Relaxed structures: TiBiFe2O6

A uniaxial stress strained TiBiFe2O6 along [1-100]. Positive strain is tensile. Indices refer to the conventional cell of the ordered crystal (R3). The atoms and the rest of the lattice relaxed, so that the only stress is the imposed one.

TiBiFe2O6 (R3), +0.8% uniaxial strain along [1-100], spin-polarized, not the ground state, relaxed in PBEsol (doubtful: the result may have an error that comes from the set-up or the analysis):
10
Lattice="-1.5417 -4.7106 -2.6263 3.0773 -4.7141 0.0099 -1.542 -4.7215 2.6466" pbc="T T T"
O -0.145 -6.29 -2.101
O 1.504 -8.777 -0.877
O -1.548 -8.785 -0.826
Fe -0.01 -10.167 0.029
Bi 0.004 -7.069 0.02
Fe -0.005 -3.183 0.006
Ti 0.003 -0.173 -0.004
O 1.924 -6.297 0.948
O -1.784 -6.304 1.186
O 0.029 -8.79 1.761

TiBiFe2O6 (R3), +1.6% uniaxial strain along [1-100], spin-polarized, not the ground state, relaxed in PBEsol (doubtful: the result may have an error that comes from the set-up or the analysis):
10
Lattice="-1.5564 -4.6937 -2.6069 3.0992 -4.7001 0.0198 -1.5567 -4.7153 2.6471" pbc="T T T"
O -0.153 -6.268 -2.08
O 1.511 -8.744 -0.855
O -1.57 -8.762 -0.808
Bi 0.008 -7.05 0.04
Fe -0.011 -3.176 0.011
Ti 0.007 -0.171 -0.008
Fe -0.021 -10.146 0.059
O 1.939 -6.278 0.955
O -1.8 -6.295 1.191
O 0.025 -8.772 1.772

TiBiFe2O6 (R3), +2.4% uniaxial strain along [1-100], spin-polarized, not the ground state, relaxed in PBEsol (doubtful: the result may have an error that comes from the set-up or the analysis):
10
Lattice="-1.572 -4.6776 -2.587 3.1201 -4.6862 0.0301 -1.5727 -4.7104 2.6484" pbc="T T T"
O -0.161 -6.246 -2.057
O -1.595 -8.741 -0.788
O 1.517 -8.712 -0.832
Fe -0.017 -3.168 0.017
Ti 0.011 -0.168 -0.011
Fe -0.035 -10.128 0.091
Bi 0.01 -7.032 0.061
O 1.951 -6.26 0.964
O -1.816 -6.289 1.197
O 0.02 -8.755 1.784

TiBiFe2O6 (R3), +2.4% uniaxial strain along [1-100], other dimensions held, spin-polarized, not the ground state, relaxed in PBEsol (doubtful: the result may have an error that comes from the set-up or the analysis):
10
Lattice="-1.5642 -4.7284 -2.6457 3.1283 -4.7284 0 -1.5642 -4.7284 2.6457" pbc="T T T"
O -0.152 -6.303 -2.111
O -1.585 -8.8 -0.854
O 1.544 -8.794 -0.912
Fe -0.009 -10.222 0.015
Bi 0.013 -7.107 0.014
Fe -0.01 -3.196 -0.004
Ti 0.006 -0.17 -0.004
O 1.948 -6.298 0.93
O -1.79 -6.312 1.171
O 0.037 -8.814 1.755
